Relaxed structures from a DFT study of Al on B's site in BN (P63/mmc)

They can include metastable forms and reference structures, such as a clean host or a free molecule. Learned potentials proposed many of the starting structures, and made any amorphous part.

A periodic cell (AlB47N48), relaxed in r2SCAN+rVV10:
96
Lattice="3.7508 -6.4965 6.5286 -7.5016 0 6.5286 -5.001 -8.662 0" pbc="T T T"
N -3.747 -3.587 1.482
B -2.503 -2.885 1.491
N -2.52 -1.458 1.482
B -1.256 -5.054 1.611
N -1.252 -3.61 1.563
B -0.003 -2.881 1.612
B -3.705 -9.414 1.736
B -2.452 -7.241 1.737
N -2.502 -5.775 1.712
B -3.755 -5.006 1.715
N 0.001 -1.442 1.712
B -1.292 -0.745 1.709
N -6.414 -8.028 1.974
N -3.594 -8.031 1.985
N -5.007 -5.593 1.988
Al -5.002 -7.22 2.6
N -5.004 -7.217 4.664
B -3.749 -12.275 4.907
N -2.5 -11.55 4.909
N -4.999 -11.549 4.917
B -7.507 -10.11 4.918
B -5.001 -10.111 4.931
B -2.495 -10.111 4.917
N -8.75 -9.383 4.9
N -6.252 -9.385 4.939
N -3.751 -9.384 4.936
N -1.251 -9.383 4.884
B -6.282 -7.956 4.889
B -3.724 -7.956 4.879
B -8.761 -7.941 4.922
B -1.243 -7.942 4.895
N -7.503 -7.216 4.942
N -2.5 -7.218 4.922
N 0.001 -7.217 4.871
B -7.51 -5.77 4.934
B -2.495 -5.772 4.916
B 0.004 -5.774 4.886
B -5.003 -5.74 4.886
N -6.253 -5.051 4.943
N -3.75 -5.052 4.933
N -1.25 -5.054 4.899
N 1.254 -5.054 4.888
B -6.254 -3.601 4.916
B -3.75 -3.603 4.915
B -1.247 -3.611 4.907
N -5.001 -2.889 4.898
N -2.498 -2.889 4.909
B -5.001 -1.443 4.891
B -1.256 -9.374 8.022
N -1.264 -7.935 8.006
B -2.507 -7.213 8.046
B -0.014 -7.219 8.023
N -6.253 -12.272 8.111
B -7.497 -11.553 8.096
N -9.975 -10.139 8.08
N -7.49 -10.112 8.085
N -5.002 -10.105 8.105
N -2.522 -10.069 8.052
B -8.736 -9.393 8.084
B -6.246 -9.386 8.089
B -3.763 -9.365 8.065
N -8.711 -7.948 8.08
N -6.24 -7.94 8.073
N -3.76 -7.926 8.052
B -7.484 -7.218 8.086
B -5.003 -7.21 8.086
N -7.501 -5.774 8.117
N -5.011 -5.771 8.092
N -2.519 -5.774 8.068
N -0.043 -5.775 8.054
B -3.76 -5.055 8.09
B -1.274 -5.052 8.073
B -6.259 -5.046 8.111
N -6.253 -3.608 8.118
N -3.744 -3.619 8.087
B -4.991 -2.905 8.091
B -4.998 -11.552 8.152
B -3.804 -13.734 8.259
N -3.755 -12.268 8.259
B -2.508 -11.494 8.262
B -7.504 -14.438 11.424
N -8.75 -13.714 11.417
N -6.253 -13.715 11.436
B -8.751 -12.272 11.427
B -6.254 -12.272 11.432
N -7.501 -11.548 11.415
N -5.003 -11.548 11.442
B -7.501 -10.106 11.407
B -5.002 -10.103 11.419
N -6.251 -9.384 11.393
N -3.751 -9.381 11.423
B -6.25 -7.94 11.396
B -3.75 -7.937 11.409
N -5 -7.219 11.395
N -2.497 -7.219 11.411
B -4.997 -5.776 11.413

A periodic cell (AlB47N48, charge -2), relaxed in r2SCAN+rVV10:
96
Lattice="3.7508 -6.4965 6.5286 -7.5016 0 6.5286 -5.001 -8.662 0" pbc="T T T"
B -3.771 -5.029 1.293
N -2.51 -5.781 1.484
B -1.266 -5.057 1.561
N -1.252 -3.608 1.593
B -2.503 -2.881 1.552
N -2.509 -1.45 1.63
B -2.477 -7.244 1.661
B -0.005 -2.873 1.687
B -3.728 -9.371 1.821
N -0.003 -1.438 1.825
B -1.275 -0.702 1.832
N -6.368 -7.972 2.014
N -3.638 -7.976 1.965
Al -4.994 -6.865 2.464
B -4.999 -5.869 4.398
N -2.503 -11.548 4.846
N -6.256 -5.057 4.805
N -3.745 -5.059 4.813
B -6.249 -3.639 4.844
N -5 -2.889 4.828
B -3.75 -12.27 4.896
B -2.505 -10.107 4.92
N -8.752 -9.384 4.944
N -1.253 -9.38 4.877
B -8.742 -7.936 4.942
B -1.263 -7.933 4.906
N -0.002 -7.215 4.883
B -7.482 -5.763 4.908
B -2.52 -5.764 4.911
B -0.001 -5.77 4.907
N -1.247 -5.053 4.935
N 1.254 -5.052 4.882
B -3.753 -3.643 4.864
B -1.255 -3.612 4.946
B -4.999 -1.455 4.882
N -5.001 -11.555 4.958
B -7.504 -10.115 4.997
B -5.004 -10.112 5.04
N -7.499 -7.218 4.995
N -2.506 -7.22 4.964
N -2.503 -2.893 4.951
N -6.257 -9.401 5.104
N -3.749 -9.4 5.054
B -6.24 -7.947 5.109
B -3.766 -7.948 5.082
N -5.002 -7.251 5.148
N -1.256 -12.177 7.586
B -2.484 -11.524 7.853
N 0.007 -10.082 7.943
N -2.515 -10.081 7.992
B -1.253 -9.38 8.007
N -6.25 -12.282 8.14
N -3.739 -12.28 8.053
B -4.985 -11.567 8.115
N -4.998 -10.118 8.143
B -3.755 -9.38 8.115
N -8.717 -7.957 8.116
N -1.261 -7.941 8.095
B -7.489 -7.226 8.132
B -2.509 -7.224 8.132
B -0.008 -7.226 8.124
N -7.509 -5.781 8.143
N -2.518 -5.783 8.131
N -0.037 -5.785 8.101
B -3.764 -5.062 8.139
B -1.269 -5.064 8.109
N -3.752 -3.621 8.142
B -3.775 -13.742 8.219
B -7.499 -11.565 8.151
N -9.99 -10.127 8.188
N -7.493 -10.123 8.165
B -8.743 -9.399 8.161
B -6.245 -9.397 8.162
N -6.245 -7.953 8.174
N -3.758 -7.939 8.173
B -5.005 -7.219 8.156
N -5.013 -5.778 8.174
B -6.262 -5.054 8.152
N -6.257 -3.612 8.177
B -5 -2.897 8.165
N -7.5 -11.542 11.347
B -7.499 -14.433 11.396
N -8.748 -13.713 11.351
N -6.248 -13.71 11.406
B -8.751 -12.269 11.393
B -6.249 -12.265 11.395
N -5.003 -11.543 11.424
B -7.503 -10.1 11.373
B -4.998 -10.102 11.404
N -6.252 -9.376 11.38
N -3.75 -9.38 11.418
B -6.252 -7.933 11.4
B -3.748 -7.941 11.414
N -5 -7.214 11.407
N -2.498 -7.215 11.407
B -4.994 -5.769 11.396

A periodic cell (AlB47N48, charge -1, atomic moments summing to 0.5 μB), relaxed in r2SCAN+rVV10:
96
Lattice="3.7508 -6.4965 6.5286 -7.5016 0 6.5286 -5.001 -8.662 0" pbc="T T T"
B -3.761 -5.027 1.387
N -2.507 -5.78 1.556
B -1.259 -5.056 1.582
N -1.249 -3.607 1.601
B -2.499 -2.88 1.551
N -2.511 -1.451 1.623
B -2.464 -7.243 1.711
B -0.004 -2.872 1.693
N -0.001 -1.435 1.849
B -3.718 -9.384 1.858
B -1.283 -0.717 1.861
N -6.398 -7.99 2.091
N -3.611 -7.99 2.057
Al -5 -6.974 2.502
B -5 -5.795 4.577
N -6.26 -5.051 4.811
N -3.741 -5.051 4.816
B -6.253 -3.618 4.835
N -5.001 -2.888 4.832
B -3.75 -12.271 4.913
N -2.5 -11.551 4.885
B -2.499 -10.111 4.925
N -8.753 -9.383 4.928
N -1.251 -9.383 4.884
B -8.752 -7.938 4.938
B -1.251 -7.939 4.904
N -5.002 -7.26 4.912
N -2.499 -7.219 4.943
N 0.001 -7.216 4.886
B -7.498 -5.767 4.898
B -2.505 -5.77 4.897
B 0.002 -5.772 4.906
N -1.247 -5.054 4.918
N 1.253 -5.052 4.897
B -3.75 -3.62 4.854
B -1.251 -3.612 4.93
N -2.5 -2.89 4.925
B -5.002 -1.448 4.879
N -5.001 -11.554 4.953
B -7.507 -10.112 4.966
B -5.002 -10.114 5.001
N -6.256 -9.399 5.039
N -3.748 -9.398 5.008
B -6.261 -7.959 4.998
B -3.742 -7.959 4.979
N -7.503 -7.217 4.971
N -1.256 -12.181 7.785
B -2.497 -11.522 7.938
N -2.518 -10.078 7.988
N 0.01 -10.08 7.957
B -1.253 -9.378 7.999
N -6.254 -12.277 8.131
N -3.748 -12.278 8.117
B -7.5 -11.559 8.133
B -4.993 -11.56 8.123
N -7.494 -10.117 8.137
N -5.001 -10.112 8.117
B -8.743 -9.396 8.149
B -6.247 -9.393 8.128
B -3.759 -9.375 8.084
N -8.714 -7.953 8.108
N -6.242 -7.947 8.125
N -3.758 -7.935 8.12
N -1.261 -7.939 8.067
B -7.486 -7.223 8.11
B -5.003 -7.216 8.127
B -2.507 -7.22 8.097
B -0.01 -7.224 8.112
N -7.503 -5.777 8.133
N -5.011 -5.775 8.132
N -2.517 -5.779 8.104
N -0.04 -5.783 8.102
B -3.762 -5.059 8.117
B -1.27 -5.058 8.1
B -6.26 -5.05 8.14
N -3.75 -3.62 8.124
N -9.988 -10.129 8.185
N -6.256 -3.608 8.174
B -4.998 -2.899 8.156
B -3.79 -13.74 8.263
B -7.503 -14.433 11.412
N -8.751 -13.714 11.385
N -6.252 -13.712 11.425
B -8.75 -12.272 11.411
B -6.253 -12.268 11.411
N -7.501 -11.545 11.38
N -5.004 -11.546 11.42
B -7.501 -10.102 11.389
B -5 -10.103 11.397
N -6.25 -9.379 11.383
N -3.751 -9.38 11.397
B -6.25 -7.936 11.402
B -3.749 -7.938 11.406
N -5 -7.215 11.406
N -2.499 -7.215 11.408
B -4.998 -5.772 11.412

A periodic cell (AlB47N48, charge +1, atomic moments summing to 0.7 μB), relaxed in r2SCAN+rVV10:
96
Lattice="3.7508 -6.4965 6.5286 -7.5016 0 6.5286 -5.001 -8.662 0" pbc="T T T"
N -3.748 -3.591 1.485
B -2.501 -2.887 1.489
N -2.517 -1.458 1.48
B -1.255 -5.053 1.607
N -1.25 -3.608 1.561
B 0 -2.881 1.607
B -3.71 -9.412 1.725
B -2.451 -7.24 1.729
N -2.501 -5.778 1.699
B -3.744 -5.01 1.696
N -0.002 -1.439 1.704
B -1.291 -0.743 1.702
N -6.407 -8.021 1.977
N -3.605 -8.023 1.979
N -5.005 -5.602 1.975
Al -5.003 -7.223 2.663
N -5.002 -7.219 4.685
B -3.747 -12.272 4.902
N -5 -11.551 4.919
N -2.497 -11.549 4.905
B -7.506 -10.108 4.931
B -5.001 -10.115 4.941
B -2.496 -10.111 4.915
N -8.752 -9.385 4.911
N -3.752 -9.385 4.943
N -1.25 -9.384 4.882
B -6.284 -7.957 4.915
B -3.72 -7.959 4.897
B -8.76 -7.944 4.929
B -1.242 -7.943 4.888
N -2.498 -7.216 4.919
N 0.001 -7.22 4.862
B -7.51 -5.77 4.937
B -2.492 -5.77 4.915
B 0.004 -5.776 4.878
B -5.003 -5.74 4.903
N -6.254 -5.05 4.943
N -3.75 -5.053 4.931
N -1.247 -5.051 4.896
N 1.25 -5.051 4.88
B -6.253 -3.599 4.917
B -3.751 -3.603 4.92
B -1.251 -3.608 4.91
N -5 -2.887 4.9
N -2.502 -2.886 4.916
B -5.004 -1.442 4.895
N -6.25 -9.384 4.955
N -7.504 -7.217 4.953
B -1.254 -9.374 8.024
N -1.26 -7.936 8.009
B -2.51 -7.213 8.046
B -0.01 -7.219 8.023
N -6.254 -12.272 8.108
B -7.5 -11.553 8.099
B -5.001 -11.55 8.144
N -9.98 -10.134 8.086
N -7.493 -10.112 8.092
N -5.001 -10.104 8.107
N -2.519 -10.076 8.053
B -8.736 -9.392 8.092
B -6.247 -9.386 8.095
B -3.764 -9.366 8.071
N -8.713 -7.946 8.09
N -6.239 -7.942 8.077
N -3.76 -7.928 8.053
B -7.481 -7.217 8.09
B -5.003 -7.209 8.088
N -7.503 -5.774 8.115
N -5.01 -5.769 8.088
N -2.517 -5.777 8.064
N -0.041 -5.776 8.052
B -3.758 -5.054 8.089
B -1.275 -5.051 8.07
B -6.259 -5.048 8.109
N -6.253 -3.609 8.117
N -3.747 -3.618 8.092
B -4.992 -2.903 8.096
B -3.806 -13.732 8.248
N -3.756 -12.271 8.24
B -2.516 -11.501 8.239
B -7.503 -14.436 11.418
N -8.751 -13.717 11.41
N -6.251 -13.715 11.435
B -8.751 -12.275 11.416
B -6.254 -12.271 11.427
N -7.502 -11.55 11.408
N -5.002 -11.548 11.438
B -7.499 -10.108 11.398
B -5.002 -10.104 11.413
N -6.251 -9.383 11.387
N -3.751 -9.383 11.421
B -6.247 -7.938 11.387
B -3.752 -7.939 11.404
N -4.999 -7.216 11.39
N -2.501 -7.218 11.41
B -5.001 -5.773 11.404

A periodic cell (AlB99N100), relaxed in r2SCAN+rVV10:
200
Lattice="12.5026 0 0 6.2513 10.8276 0 0 0 13.0573" pbc="T T T"
N 3.785 0.717 1.546
N 6.251 0.72 1.528
N 8.716 0.718 1.535
B 5.014 1.445 1.543
B 7.487 1.446 1.539
N 11.238 5.086 1.537
N 13.765 5.086 1.531
B 9.992 5.785 1.537
B 12.501 5.788 1.524
B 15.01 5.785 1.528
N 10.003 7.219 1.523
N 12.502 7.227 1.516
N 15.001 7.22 1.512
B 8.757 7.928 1.542
B 11.252 7.941 1.52
B 13.751 7.941 1.513
B 16.247 7.928 1.528
N 8.773 9.355 1.546
N 11.258 9.38 1.527
N 13.745 9.38 1.517
N 16.23 9.357 1.53
B 10.012 10.099 1.538
B 12.501 10.105 1.521
B 14.991 10.1 1.523
N 5.002 2.889 1.585
N 7.498 2.89 1.586
B 3.747 3.608 1.62
B 6.25 3.611 1.589
B 8.754 3.608 1.624
N 3.752 5.054 1.577
N 6.25 5.053 1.604
N 8.748 5.054 1.585
B 5.001 5.774 1.583
B 7.499 5.774 1.587
N 5.001 7.216 1.577
N 7.5 7.216 1.584
B 6.25 7.944 1.62
B 2.547 1.422 1.743
B 9.952 1.422 1.743
N 2.501 2.889 1.729
N 10 2.889 1.733
B 11.246 3.663 1.745
B 13.757 3.663 1.742
N 6.25 9.382 1.73
B 7.543 10.075 1.744
B 17.459 10.075 1.74
N 1.407 0.631 1.992
N 11.09 0.629 1.997
N 12.502 3.075 2.002
Al 12.501 1.444 2.622
N 12.501 1.444 4.692
B 1.278 0.706 4.905
B 3.757 0.72 4.93
B 6.251 0.721 4.892
B 8.744 0.72 4.932
B 11.222 0.706 4.905
N 5.001 1.444 4.908
N 7.5 1.444 4.91
B 2.505 2.892 4.947
B 5.002 2.888 4.907
B 7.499 2.888 4.909
B 9.996 2.891 4.949
B 12.502 2.922 4.904
N 3.75 3.61 4.924
N 6.25 3.61 4.898
N 8.751 3.61 4.928
B 3.751 5.055 4.905
B 6.25 5.054 4.894
B 8.75 5.055 4.909
B 11.251 5.061 4.931
B 13.753 5.061 4.929
N 5 5.775 4.896
N 7.501 5.775 4.899
N 10.001 5.776 4.911
N 12.502 5.776 4.91
N 15.002 5.776 4.906
B 4.999 7.218 4.905
B 7.501 7.218 4.908
B 10.003 7.22 4.894
B 12.502 7.221 4.879
B 15.001 7.22 4.889
N 6.25 7.941 4.925
N 8.751 7.94 4.91
N 11.252 7.941 4.877
N 13.752 7.941 4.874
N 16.252 7.94 4.906
B 6.25 9.378 4.947
B 8.757 9.38 4.931
B 11.253 9.384 4.88
B 13.751 9.384 4.879
B 16.247 9.38 4.93
N 10.002 10.106 4.91
N 12.502 10.106 4.876
N 15.002 10.106 4.91
N 2.501 1.445 4.963
N 10 1.444 4.965
N 11.25 3.611 4.964
N 13.753 3.611 4.964
N 7.501 10.105 4.962
N 17.502 10.104 4.964
N 12.503 7.218 8.147
N 15.003 7.218 8.149
B 13.753 7.94 8.149
N 11.252 9.384 8.149
N 13.753 9.384 8.147
N 1.25 0.722 8.161
N 3.751 0.722 8.159
N 6.251 0.722 8.153
N 8.752 0.722 8.158
N 11.253 0.722 8.161
B 2.501 1.444 8.166
B 5.001 1.444 8.159
B 7.501 1.444 8.159
B 10.001 1.444 8.166
B 12.503 1.444 8.173
N 2.501 2.888 8.163
N 5.001 2.888 8.158
N 7.502 2.888 8.159
N 10.002 2.888 8.164
N 12.503 2.887 8.16
B 3.752 3.61 8.162
B 6.251 3.61 8.159
B 8.751 3.61 8.163
B 11.252 3.61 8.165
B 13.754 3.61 8.164
N 3.751 5.053 8.155
N 6.251 5.053 8.155
N 8.752 5.053 8.158
N 11.252 5.053 8.157
N 13.753 5.053 8.155
B 5.001 5.775 8.157
B 7.501 5.775 8.159
B 10.002 5.775 8.159
B 12.503 5.775 8.156
B 15.003 5.775 8.156
N 5.001 7.218 8.155
N 7.502 7.218 8.157
N 10.002 7.218 8.153
B 6.251 7.939 8.162
B 8.752 7.94 8.159
B 11.252 7.94 8.151
B 16.253 7.94 8.156
N 6.251 9.384 8.163
N 8.752 9.384 8.158
N 16.254 9.384 8.156
B 7.502 10.105 8.166
B 10.002 10.106 8.158
B 12.502 10.106 8.152
B 15.003 10.106 8.156
B 17.503 10.105 8.165
B 3.751 0.722 11.419
B 6.252 0.722 11.396
B 8.753 0.722 11.416
N 2.501 1.443 11.439
N 5.002 1.444 11.403
N 7.502 1.444 11.402
N 10.003 1.444 11.437
B 2.501 2.887 11.437
B 5.002 2.887 11.412
B 7.503 2.887 11.413
B 10.004 2.887 11.438
N 3.751 3.609 11.418
N 6.252 3.609 11.407
N 8.753 3.609 11.421
N 11.253 3.609 11.439
N 13.753 3.609 11.437
B 3.752 5.053 11.408
B 6.252 5.053 11.409
B 8.753 5.053 11.413
B 11.253 5.052 11.417
B 13.754 5.052 11.414
N 5.002 5.774 11.403
N 7.502 5.774 11.407
N 10.003 5.775 11.402
N 12.503 5.774 11.398
N 15.004 5.774 11.397
B 5.002 7.219 11.407
B 7.502 7.219 11.411
B 10.003 7.218 11.395
B 12.503 7.218 11.385
B 15.004 7.218 11.389
N 6.252 7.941 11.415
N 8.752 7.94 11.401
N 11.253 7.94 11.381
N 13.754 7.94 11.378
N 16.254 7.94 11.395
B 6.252 9.385 11.434
B 8.752 9.384 11.418
B 11.253 9.384 11.388
B 13.754 9.384 11.385
B 16.255 9.384 11.412
N 7.502 10.106 11.437
N 10.003 10.106 11.402
N 12.503 10.106 11.382
N 15.004 10.106 11.397
N 17.505 10.106 11.434
B 1.25 0.722 11.453
B 11.254 0.722 11.451
N 12.503 1.444 11.458
B 12.504 2.887 11.453

A periodic cell (AlB99N100, charge -2), relaxed in r2SCAN+rVV10:
200
Lattice="12.5026 0 0 6.2513 10.8276 0 0 0 13.0573" pbc="T T T"
N 12.5 2.981 1.056
B 11.268 3.634 1.306
B 13.734 3.633 1.298
N 11.239 5.08 1.423
N 13.763 5.08 1.417
N 2.491 2.882 1.491
N 10.01 2.883 1.503
B 12.502 5.779 1.467
B 15.005 5.777 1.544
N 3.779 0.711 1.571
N 6.251 0.713 1.581
N 8.722 0.711 1.569
B 5.007 1.436 1.577
B 7.494 1.437 1.577
N 4.999 2.883 1.599
N 7.502 2.884 1.602
B 3.735 3.599 1.558
B 6.25 3.602 1.622
B 8.765 3.599 1.567
N 3.752 5.05 1.571
N 6.251 5.048 1.641
N 8.75 5.05 1.578
B 5 5.773 1.637
B 7.501 5.773 1.639
B 9.999 5.778 1.552
N 10.001 7.217 1.61
N 12.501 7.219 1.566
N 15.003 7.216 1.601
B 11.252 7.935 1.603
B 13.751 7.934 1.598
N 11.257 9.374 1.612
N 13.747 9.374 1.605
B 10.006 10.097 1.629
B 12.502 10.098 1.6
B 14.997 10.097 1.621
B 2.518 1.42 1.675
B 9.982 1.42 1.684
N 5.003 7.217 1.676
N 7.499 7.217 1.681
B 8.753 7.938 1.661
B 16.251 7.938 1.651
B 6.251 7.958 1.742
N 8.763 9.369 1.678
N 16.242 9.37 1.667
N 6.25 9.392 1.861
B 7.525 10.123 1.858
B 17.479 10.123 1.859
N 1.363 0.691 2
N 11.135 0.69 2.015
Al 12.503 1.808 2.489
B 12.504 2.794 4.433
N 11.241 3.606 4.816
N 13.764 3.607 4.82
B 11.253 5.022 4.843
N 12.503 5.773 4.813
B 6.251 0.728 4.914
N 5 1.447 4.926
N 7.503 1.446 4.931
B 2.483 2.899 4.937
B 4.998 2.893 4.936
B 7.505 2.893 4.935
B 10.021 2.898 4.937
N 6.252 3.614 4.93
N 8.748 3.613 4.95
B 13.753 5.023 4.851
B 3.748 5.054 4.931
B 6.251 5.056 4.93
B 8.754 5.053 4.921
N 5.002 5.777 4.939
N 7.5 5.777 4.931
N 10.001 5.775 4.906
N 15.004 5.775 4.921
B 10.004 7.213 4.911
B 12.503 7.205 4.86
B 15.002 7.213 4.921
N 11.253 7.941 4.892
N 13.753 7.941 4.9
B 11.251 9.384 4.913
B 13.755 9.384 4.919
N 12.503 10.109 4.906
B 3.739 0.729 4.963
B 8.764 0.729 4.973
N 2.497 1.443 5.016
N 10.005 1.443 5.026
N 3.755 3.613 4.955
B 5.001 7.219 4.968
B 7.502 7.219 4.963
N 6.252 7.936 5.013
N 8.753 7.937 4.959
N 16.252 7.938 4.97
B 8.751 9.381 5.011
B 16.255 9.382 5.024
N 10.002 10.107 4.964
N 15.003 10.107 4.977
B 1.237 0.717 5.137
B 11.267 0.717 5.143
B 6.252 9.38 5.097
N 7.507 10.089 5.135
N 17.499 10.089 5.144
N 12.503 1.412 5.183
B 11.251 3.607 8.147
B 13.744 3.607 8.146
N 11.248 5.053 8.145
N 13.748 5.053 8.146
B 12.498 5.772 8.14
N 1.247 0.721 8.217
N 3.747 0.721 8.194
N 6.246 0.721 8.181
N 8.746 0.721 8.197
N 11.246 0.721 8.218
B 2.494 1.444 8.188
B 4.995 1.442 8.178
B 7.497 1.443 8.18
B 9.999 1.444 8.19
B 12.498 1.446 8.177
N 2.496 2.887 8.169
N 4.996 2.886 8.176
N 7.496 2.887 8.177
N 9.997 2.887 8.171
N 12.498 2.888 8.175
B 3.743 3.608 8.163
B 6.246 3.608 8.173
B 8.749 3.607 8.165
N 3.746 5.053 8.168
N 6.246 5.053 8.181
N 8.747 5.053 8.167
B 4.995 5.774 8.179
B 7.498 5.774 8.178
B 9.999 5.773 8.154
B 14.996 5.773 8.155
N 4.996 7.218 8.2
N 7.497 7.218 8.199
N 9.997 7.218 8.17
N 12.497 7.218 8.153
N 14.997 7.218 8.173
B 6.246 7.941 8.21
B 8.748 7.94 8.192
B 11.248 7.939 8.163
B 13.747 7.939 8.164
B 16.247 7.941 8.194
N 6.246 9.384 8.234
N 8.748 9.383 8.213
N 11.248 9.383 8.179
N 13.747 9.383 8.181
N 16.247 9.383 8.216
B 7.497 10.108 8.219
B 9.997 10.106 8.192
B 12.497 10.105 8.176
B 14.998 10.106 8.195
B 17.498 10.108 8.22
N 13.757 3.615 11.35
B 1.247 0.73 11.431
B 3.749 0.728 11.435
B 6.253 0.728 11.431
B 8.756 0.728 11.437
B 11.258 0.73 11.432
N 2.501 1.449 11.417
N 5.002 1.449 11.424
N 7.503 1.449 11.425
N 10.004 1.449 11.42
N 12.504 1.445 11.386
B 2.5 2.892 11.392
B 5.002 2.893 11.42
B 7.504 2.893 11.423
B 10.005 2.893 11.398
B 12.504 2.89 11.411
N 3.753 3.615 11.396
N 6.253 3.615 11.424
N 8.752 3.615 11.402
N 11.25 3.615 11.352
B 3.752 5.057 11.405
B 6.253 5.059 11.433
B 8.753 5.058 11.411
B 11.253 5.055 11.373
B 13.755 5.054 11.365
N 5.003 5.78 11.429
N 7.502 5.78 11.433
N 10.002 5.78 11.391
N 12.504 5.779 11.365
N 15.006 5.78 11.383
B 5.003 7.224 11.449
B 10.003 7.223 11.42
B 12.504 7.221 11.398
B 15.006 7.223 11.414
N 8.752 7.945 11.445
N 11.253 7.945 11.414
N 13.755 7.945 11.41
N 16.255 7.945 11.441
B 11.252 9.389 11.431
B 13.755 9.389 11.429
N 10.003 10.111 11.438
N 12.504 10.111 11.426
N 15.005 10.111 11.438
B 7.502 7.224 11.452
N 6.253 7.945 11.462
B 6.252 9.391 11.468
B 8.751 9.39 11.455
B 16.256 9.39 11.454
N 7.502 10.111 11.457
N 17.505 10.111 11.458

A periodic cell (AlB99N100, charge -1, atomic moments summing to 0.5 μB), relaxed in r2SCAN+rVV10:
200
Lattice="12.5026 0 0 6.2513 10.8276 0 0 0 13.0573" pbc="T T T"
N 12.501 2.984 1.259
B 11.256 3.639 1.406
B 13.747 3.638 1.4
N 13.766 5.082 1.446
N 11.237 5.083 1.45
B 12.502 5.781 1.476
B 15.009 5.782 1.544
N 3.782 0.711 1.581
N 6.251 0.715 1.567
N 8.72 0.711 1.577
B 5.01 1.439 1.572
B 7.491 1.439 1.572
N 2.496 2.883 1.573
N 5.002 2.885 1.602
N 7.5 2.885 1.605
N 10.005 2.883 1.581
B 3.743 3.602 1.584
B 6.251 3.606 1.618
B 8.758 3.603 1.591
N 3.754 5.052 1.578
N 6.251 5.051 1.638
N 8.747 5.052 1.585
B 5.002 5.775 1.63
B 7.499 5.776 1.634
B 9.994 5.783 1.551
N 10 7.219 1.594
N 12.502 7.221 1.552
N 15.004 7.22 1.583
B 8.753 7.936 1.647
B 11.252 7.936 1.584
B 13.752 7.936 1.577
B 16.252 7.936 1.634
N 11.257 9.375 1.595
N 13.747 9.375 1.587
B 10.009 10.097 1.623
B 12.502 10.099 1.581
B 14.995 10.097 1.614
B 2.534 1.421 1.735
B 9.966 1.421 1.74
N 5.003 7.219 1.668
N 7.498 7.219 1.674
B 6.251 7.956 1.739
N 8.764 9.367 1.677
N 16.24 9.367 1.663
N 6.25 9.393 1.883
B 7.534 10.106 1.894
B 17.469 10.105 1.892
N 1.394 0.672 2.095
N 11.105 0.671 2.103
Al 12.502 1.701 2.521
B 12.503 2.864 4.611
N 11.241 3.61 4.829
N 13.764 3.61 4.833
B 11.25 5.042 4.843
B 13.755 5.042 4.848
N 12.502 5.773 4.825
B 6.251 0.725 4.913
N 5.001 1.446 4.925
N 7.501 1.445 4.93
B 2.496 2.893 4.925
B 5 2.89 4.926
B 7.502 2.89 4.927
B 10.006 2.893 4.925
N 3.753 3.611 4.934
N 6.251 3.611 4.921
N 8.749 3.611 4.931
B 3.75 5.054 4.914
B 6.251 5.054 4.921
B 8.752 5.053 4.907
N 5.001 5.775 4.928
N 7.501 5.775 4.922
N 10.001 5.775 4.889
N 15.004 5.775 4.899
B 10.003 7.216 4.901
B 12.502 7.213 4.859
B 15.001 7.216 4.909
N 11.252 7.941 4.884
N 13.752 7.941 4.891
B 11.252 9.384 4.905
B 13.753 9.384 4.911
N 12.502 10.107 4.902
B 1.257 0.704 5.033
B 3.748 0.725 4.957
B 8.754 0.725 4.965
B 11.246 0.704 5.038
N 2.501 1.443 4.995
N 10.001 1.443 5.003
N 12.502 1.403 4.96
B 5 7.217 4.956
B 7.502 7.217 4.952
N 6.251 7.934 4.995
N 8.754 7.937 4.95
N 16.251 7.937 4.958
B 8.755 9.378 4.992
B 16.25 9.379 5.001
N 10.002 10.106 4.952
N 15.002 10.106 4.961
B 6.251 9.376 5.053
N 7.506 10.09 5.079
N 17.499 10.09 5.085
B 11.249 3.608 8.148
B 13.747 3.609 8.145
N 11.248 5.053 8.143
N 13.748 5.053 8.142
B 12.498 5.774 8.142
N 1.246 0.722 8.19
N 3.746 0.722 8.181
N 6.247 0.722 8.175
N 8.747 0.722 8.184
N 11.247 0.722 8.193
B 2.495 1.444 8.176
B 4.996 1.444 8.174
B 7.497 1.444 8.176
B 9.998 1.444 8.179
B 12.498 1.445 8.175
N 2.496 2.888 8.161
N 4.996 2.887 8.171
N 7.497 2.888 8.173
N 9.997 2.888 8.165
N 12.498 2.888 8.156
B 3.745 3.609 8.162
B 6.246 3.609 8.171
B 8.748 3.609 8.165
N 3.746 5.053 8.163
N 6.247 5.053 8.176
N 8.747 5.053 8.165
B 4.996 5.775 8.175
B 7.497 5.775 8.176
B 9.998 5.774 8.156
B 14.997 5.774 8.155
N 4.996 7.219 8.19
N 7.497 7.219 8.189
N 9.998 7.218 8.166
N 12.498 7.219 8.15
N 14.998 7.219 8.167
B 6.247 7.941 8.198
B 8.748 7.941 8.184
B 11.248 7.94 8.161
B 13.748 7.94 8.161
B 16.248 7.941 8.185
N 6.247 9.384 8.211
N 8.747 9.384 8.195
N 11.248 9.384 8.172
N 13.748 9.384 8.173
N 16.248 9.384 8.198
B 7.497 10.107 8.2
B 9.997 10.106 8.182
B 12.498 10.106 8.172
B 14.998 10.106 8.185
B 17.499 10.107 8.201
B 1.249 0.725 11.445
B 3.75 0.725 11.437
B 6.252 0.724 11.427
B 8.755 0.725 11.439
B 11.256 0.725 11.446
N 2.501 1.445 11.431
N 5.002 1.446 11.424
N 7.503 1.446 11.426
N 10.004 1.445 11.435
N 12.504 1.444 11.416
B 2.5 2.889 11.413
B 5.002 2.89 11.423
B 7.503 2.89 11.427
B 10.005 2.889 11.419
B 12.504 2.887 11.421
N 3.752 3.611 11.41
N 6.252 3.611 11.425
N 8.752 3.611 11.418
N 11.252 3.611 11.389
N 13.755 3.611 11.386
B 3.752 5.054 11.412
B 6.252 5.055 11.432
B 8.753 5.055 11.42
B 11.253 5.053 11.393
B 13.754 5.053 11.387
N 5.002 5.777 11.428
N 7.502 5.777 11.433
N 10.002 5.777 11.402
N 12.504 5.776 11.38
N 15.005 5.777 11.393
B 5.002 7.221 11.444
B 7.502 7.221 11.448
B 10.002 7.22 11.419
B 12.504 7.219 11.399
B 15.005 7.22 11.413
N 8.752 7.942 11.441
N 11.253 7.942 11.41
N 13.754 7.942 11.406
N 16.255 7.942 11.435
B 11.253 9.386 11.425
B 13.755 9.386 11.422
N 10.003 10.107 11.436
N 12.504 10.107 11.419
N 15.004 10.107 11.434
N 6.252 7.942 11.457
B 6.252 9.387 11.467
B 8.752 9.387 11.453
B 16.256 9.387 11.45
N 7.502 10.108 11.462
N 17.505 10.108 11.461
